Relaxed structures: NaCrO2

In NaCrO2, every Cr atom was replaced by V, Fe or Co. Each began in the structure of NaCrO2, and the atoms and the lattice relaxed within its symmetry.

NaVO2 (C2/m), spin-polarized, relaxed in PBE:
{"group": "C2/m", "cell": {"a": 5.192, "b": 2.942, "c": 5.746, "beta": 107.85}, "sites": [["Na", "2d", 0, 0.5, 0.5], ["O", "4i", 0.231, 0.5, 0.2044], ["V", "2a", 0, 0, 0]]}

NaVO2 (C2/m), held on the lattice of NaCrO2, spin-polarized, relaxed in PBE:
{"group": "C2/m", "cell": {"a": 5.13, "b": 3.016, "c": 5.65, "beta": 108.02}, "sites": [["Na", "2d", 0, 0.5, 0.5], ["O", "4i", 0.231, 0.5, 0.2053], ["V", "2a", 0, 0, 0]]}
